Orthorhombic Cr2MoCN2 from first principles

Cr2MoCN2 was derived from W2MoCN2 (Amm2; itself made from WN by substitution) by replacing W by Cr.

How was it computed?
Our DFT code relaxed the cell in PBEsol, with our DFT code's soft PAW datasets, plane waves to 420 eV, Gaussian smearing of 0.1 eV. A copy was also relaxed with the machine-learned potential MACE-MPA-0.

Computing times, on virtual CPUs of a shared Intel Xeon (Granite Rapids) server
Method | k-points | One run
PBEsol (our DFT code) | 13×13×13 | 2.9 min on 1 CPU
r2SCAN (VASP) | 13×13×13 | not given
HSE06 (our DFT code) | 7×7×7 | 2.9 min on 2 CPUs
MACE-MPA-0 | n/a | under 1 s on 1 CPU
One run is the wall time to compute the 6-atom cell from scratch, at fixed geometry with those k-points, plus any analysis of its bands, orbitals and charges, which differs between methods.

The density of states is a broadened average over interpolated bands, and can be 20% or more from the value at the Fermi level itself. The properties listed below are for a state with no moment on Cr. The formation energy's elemental references include diamond-cubic C.

Where are the atoms?
The crystal is orthorhombic (Amm2). Its primitive cell in JSON:
{"lattice_angstrom": [[2.6613, 0.0, 0.0], [0.0, 1.3715, 7.0733], [0.0, -1.3715, 7.0733]], "species": ["C", "N", "N", "Mo", "Cr", "Cr"], "fractional": [[0.0, 0.4438, 0.4438], [0.0, 0.7835, 0.7835], [0.0, 0.1058, 0.1058], [0.5, 0.6677, 0.6677], [0.5, 0.997, 0.997], [0.5, 0.3355, 0.3355]]}

What does the calculation predict?
Method | Formation energy (eV/atom) | Volume per atom (Å³) | Bulk modulus (GPa) | Density of states at E_F (states/eV per atom)
PBEsol | −0.468 | 8.61 | n/a | 0.57
MACE-MPA-0 | −0.311 | 8.79 | 327 | n/a

It has no band gap in PBEsol, and the states at the Fermi level are mainly Cr d.

What is known of its stability?
At 0 K, MACE-MPA-0 finds no imaginary vibration in a supercell of 24 atoms.